Relaxed structures: Sc4HfRu

In Sc4HfRu, one Sc atom in 16 (13-fold site) was replaced by Y or W. All runs used one cell of 24 atoms, in which the atoms and the lattice relaxed.

Sc4HfRu (P4/mmm), relaxed in PBEsol:
{"group": "P4/mmm", "cell": {"a": 3.187, "c": 12.414}, "sites": [["Hf", "1a", 0, 0, 0], ["Ru", "1d", 0.5, 0.5, 0.5], ["Sc", "2g", 0, 0, 0.3778], ["Sc", "2h", 0.5, 0.5, 0.1721]]}

Sc4HfRu (P4/mmm), relaxed in HSE06:
{"group": "P4/mmm", "cell": {"a": 3.244, "c": 12.582}, "sites": [["Hf", "1a", 0, 0, 0], ["Ru", "1d", 0.5, 0.5, 0.5], ["Sc", "2g", 0, 0, 0.3805], ["Sc", "2h", 0.5, 0.5, 0.1728]]}

Y substituting for Sc (13-fold site) in Sc4HfRu (P4/mmm), 1 in 16, relaxed in r2SCAN:
{"group": "I4mm", "cell": {"a": 6.492, "c": 25.323}, "sites": [["Hf", "2a", 0, 0, 0.0001], ["Hf", "2a", 0, 0, 0.4989], ["Hf", "4b", 0, 0.5, 0.4985], ["Ru", "8c", 0.2473, 0.2473, 0.7521], ["Sc", "2a", 0, 0, 0.3105], ["Sc", "2a", 0, 0, 0.6907], ["Sc", "2a", 0, 0, 0.8111], ["Sc", "4b", 0, 0.5, 0.1919], ["Sc", "4b", 0, 0.5, 0.3116], ["Sc", "8c", 0.2463, 0.2463, 0.5842], ["Sc", "8c", 0.2498, 0.2498, 0.4136], ["Y", "2a", 0, 0, 0.1851]]}

Y substituting for Sc (13-fold site) in Sc4HfRu (P4/mmm), 1 in 16, relaxed in PBEsol:
{"group": "I4mm", "cell": {"a": 6.402, "c": 24.966}, "sites": [["Hf", "2a", 0, 0, 0.0001], ["Hf", "2a", 0, 0, 0.4988], ["Hf", "4b", 0, 0.5, 0.4985], ["Ru", "8c", 0.2475, 0.2475, 0.7521], ["Sc", "2a", 0, 0, 0.3112], ["Sc", "2a", 0, 0, 0.6901], ["Sc", "2a", 0, 0, 0.8121], ["Sc", "4b", 0, 0.5, 0.191], ["Sc", "4b", 0, 0.5, 0.3124], ["Sc", "8c", 0.2465, 0.2465, 0.584], ["Sc", "8c", 0.2498, 0.2498, 0.4139], ["Y", "2a", 0, 0, 0.184]]}

Y substituting for Sc (13-fold site) in Sc4HfRu (P4/mmm), 1 in 16, relaxed in HSE06:
{"group": "I4mm", "cell": {"a": 6.519, "c": 25.296}, "sites": [["Hf", "2a", 0, 0, 0.4994], ["Hf", "2a", 0, 0, 0.9996], ["Hf", "4b", 0, 0.5, 0.4987], ["Ru", "8c", 0.2473, 0.2473, 0.752], ["Sc", "2a", 0, 0, 0.3101], ["Sc", "2a", 0, 0, 0.691], ["Sc", "2a", 0, 0, 0.8104], ["Sc", "4b", 0, 0.5, 0.1922], ["Sc", "4b", 0, 0.5, 0.3109], ["Sc", "8c", 0.2467, 0.2467, 0.5845], ["Sc", "8c", 0.25, 0.25, 0.9135], ["Y", "2a", 0, 0, 0.1861]]}

W substituting for Sc (13-fold site) in Sc4HfRu (P4/mmm), 1 in 16, relaxed in r2SCAN:
{"group": "I4mm", "cell": {"a": 6.441, "c": 24.523}, "sites": [["Hf", "2a", 0, 0, 0.5021], ["Hf", "2a", 0, 0, 0], ["Hf", "4b", 0, 0.5, 0.0026], ["Ru", "8c", 0.2447, 0.2447, 0.2456], ["Sc", "2a", 0, 0, 0.3077], ["Sc", "2a", 0, 0, 0.6891], ["Sc", "2a", 0, 0, 0.8104], ["Sc", "4b", 0, 0.5, 0.184], ["Sc", "4b", 0, 0.5, 0.3083], ["Sc", "8c", 0.2352, 0.2352, 0.0947], ["Sc", "8c", 0.2477, 0.2477, 0.415], ["W", "2a", 0, 0, 0.18]]}

W substituting for Sc (13-fold site) in Sc4HfRu (P4/mmm), 1 in 16, relaxed in PBEsol:
{"group": "I4mm", "cell": {"a": 6.363, "c": 24.152}, "sites": [["Hf", "2a", 0, 0, 0.0002], ["Hf", "2a", 0, 0, 0.5023], ["Hf", "4b", 0, 0.5, 0.0028], ["Ru", "8c", 0.2447, 0.2447, 0.2456], ["Sc", "2a", 0, 0, 0.3089], ["Sc", "2a", 0, 0, 0.6878], ["Sc", "2a", 0, 0, 0.8105], ["Sc", "4b", 0, 0.5, 0.1831], ["Sc", "4b", 0, 0.5, 0.3091], ["Sc", "8c", 0.2359, 0.2359, 0.0943], ["Sc", "8c", 0.2484, 0.2484, 0.4152], ["W", "2a", 0, 0, 0.1798]]}

W substituting for Sc (13-fold site) in Sc4HfRu (P4/mmm), 1 in 16, relaxed in HSE06:
{"group": "I4mm", "cell": {"a": 6.459, "c": 24.594}, "sites": [["Hf", "2a", 0, 0, 0.5006], ["Hf", "2a", 0, 0, 0.9995], ["Hf", "4b", 0, 0.5, 0.0013], ["Ru", "8c", 0.2452, 0.2452, 0.2461], ["Sc", "2a", 0, 0, 0.3061], ["Sc", "2a", 0, 0, 0.6908], ["Sc", "2a", 0, 0, 0.8106], ["Sc", "4b", 0, 0.5, 0.1851], ["Sc", "4b", 0, 0.5, 0.3079], ["Sc", "8c", 0.2341, 0.2341, 0.0956], ["Sc", "8c", 0.2468, 0.2468, 0.4148], ["W", "2a", 0, 0, 0.178]]}
